Computed properties of KNaTa2S6 (P4/mmm)

KNaTa2S6 was derived from KNaTa2O6 (P4/mmm; itself made from KTaO3 by substitution) by replacing O by S.

Structure relaxed by PBEsol in a DFT program. Relaxed separately: the machine-learned potential SevenNet-l3i5 and r2SCAN.

Computing times, on virtual CPUs of a shared Intel Xeon (Granite Rapids) server
Method | k-points | One run
PBEsol | 7×7×3 | 54 s on 1 CPU
r2SCAN | 7×7×3 | 27 s on 1 CPU
HSE06 | 4×4×2 | 3.1 min on 2 CPUs
SevenNet-l3i5 | n/a | under 1 s on 1 CPU
One run is the wall time to compute the 10-atom cell from scratch, at fixed geometry with those k-points, plus any analysis of its bands, orbitals and charges, which differs between methods.

A machine-learned potential finds that this structure, once disturbed, distorts and gains at least 81 meV per atom. The density of states is a broadened average over interpolated bands, and can be 20% or more from the value at the Fermi level itself. PBEsol: This metal's shear constants change too much with the k-mesh or smearing to give. The formation energy's elemental references include the S8 molecule.

The crystal is tetragonal (P4/mmm). Its primitive cell in POSCAR format:
KNaTa2S6
1.0
4.7955 0 0
0 4.7955 0
0 0 9.5876
S Na K Ta
6 1 1 2
Direct
0.5 0 0.7528
0 0.5 0.7528
0 0 0
0.5 0 0.2472
0 0.5 0.2472
0 0 0.5
0.5 0.5 0
0.5 0.5 0.5
0 0 0.7508
0 0 0.2492

At 0 K, PBEsol finds a vibration that is very soft or unstable.

Method | Formation energy (eV/atom) | Volume per atom (Å³) | Density of states at E_F (states/eV per atom) | Highest phonon at Γ (cm⁻¹)
PBEsol | −0.967 | 22.05 | 0.30 | 440
SevenNet-l3i5 | −0.916 | 22.69 | n/a | 416
r2SCAN | −1.117 | 22.46 | 0.26 | 441

It has no band gap in PBEsol, and the states at the Fermi level are mainly S p. With 9×9×5 k-points in place of 7×7×3, PBEsol gives a density of states at E_F of 0.35 states/eV per atom.